Relaxed structures: Cd2Mn3Te5

Films of Cd2Mn3Te5 with (11-20) faces were cut to different thicknesses. Each has the bulk's composition, and bare surfaces. Indices refer to the conventional cell of the ordered crystal (R3m). On the cubic axes of the simpler crystal in which Mn and Cd aren't told apart, (11-20) is of the type {110}. The in-plane lattice was held at the bulk's, and all atoms relaxed.

The (11-20) surface of Cd2Mn3Te5 (R3m), 4.5 Å film, spin-polarized, not the ground state, relaxed in PBEsol:
20
Lattice="18.352 0.0045 0 -1.1067 7.7247 0 0 0 15.2527" pbc="T T F"
Te 17.01 1.36 6.188
Te 9.453 2.909 6.183
Te 2.045 4.42 6.309
Te 12.825 6.002 6.297
Te 5.214 7.53 6.335
Mn 14.759 0.575 7.343
Mn 7.209 2.108 7.341
Cd -0.421 3.706 7.322
Cd 10.368 5.262 7.317
Mn 2.901 6.703 7.366
Cd 10.921 1.4 7.935
Mn 3.454 2.841 7.887
Mn 14.206 4.438 7.909
Mn 6.655 5.971 7.912
Cd -0.975 7.568 7.93
Te 2.599 0.558 8.943
Te 5.767 3.668 8.918
Te 13.378 2.139 8.956
Te 16.456 5.222 9.064
Te 8.9 6.772 9.069

The (11-20) surface of Cd2Mn3Te5 (R3m), 6.8 Å film, spin-polarized, not the ground state, relaxed in PBEsol:
30
Lattice="18.352 0.0045 0 -1.1067 7.7247 0 0 0 17.5054" pbc="T T F"
Te 17.198 1.117 6.265
Te 9.634 2.642 6.256
Te 2.257 4.305 6.382
Te 13.001 5.852 6.392
Te 5.37 7.38 6.384
Mn 14.738 0.611 7.046
Mn 7.175 2.123 7.05
Cd -0.339 3.643 6.978
Cd 10.398 5.182 6.988
Mn 2.91 6.751 7.146
Cd 18.15 0.215 8.753
Te 2.626 0.642 8.753
Cd 10.529 1.717 8.753
Te 13.372 2.143 8.753
Mn 3.083 3.359 8.753
Te 5.805 3.666 8.753
Mn 13.811 4.854 8.753
Te 16.493 5.153 8.753
Mn 6.141 6.386 8.753
Te 8.848 6.662 8.753
Mn 2.91 6.751 10.359
Mn 14.738 0.611 10.459
Mn 7.175 2.123 10.456
Cd -0.339 3.643 10.527
Cd 10.398 5.182 10.517
Te 2.257 4.305 11.123
Te 13.001 5.852 11.113
Te 5.37 7.38 11.121
Te 17.198 1.117 11.24
Te 9.634 2.642 11.249

The (11-20) surface of Cd2Mn3Te5 (R3m), 9.0 Å film, spin-polarized, not the ground state, relaxed in PBEsol:
40
Lattice="18.352 0.0045 0 -1.1067 7.7247 0 0 0 19.758" pbc="T T F"
Te 17.182 1.144 6.187
Te 9.602 2.68 6.185
Te 13.002 5.861 6.342
Te 2.232 4.313 6.351
Te 5.359 7.388 6.392
Cd -0.31 3.587 7.115
Cd 10.463 5.125 7.115
Mn 14.861 0.504 7.279
Mn 7.285 2.034 7.287
Mn 2.977 6.668 7.323
Cd 18.235 0.116 8.54
Cd 10.665 1.645 8.53
Mn 3.121 3.24 8.622
Mn 13.86 4.784 8.619
Mn 6.289 6.307 8.643
Te 2.65 0.566 8.894
Te 13.433 2.103 8.877
Te 5.809 3.626 8.869
Te 16.519 5.106 8.859
Te 8.951 6.637 8.869
Te 17.072 1.243 10.899
Te 9.504 2.774 10.889
Te 2.096 4.428 10.864
Te 12.88 5.966 10.881
Te 5.255 7.489 10.889
Mn 14.413 0.921 11.139
Mn 6.842 2.444 11.115
Mn 2.568 7.103 11.136
Cd 17.681 3.978 11.218
Cd 10.112 5.507 11.228
Mn 3.531 2.805 12.435
Mn 14.308 4.366 12.479
Mn 6.732 5.896 12.471
Cd 11.016 1.263 12.643
Cd -0.864 7.449 12.643
Te 2.786 0.45 13.407
Te 13.555 1.999 13.416
Te 5.912 3.526 13.366
Te 16.628 5.006 13.571
Te 9.049 6.542 13.573
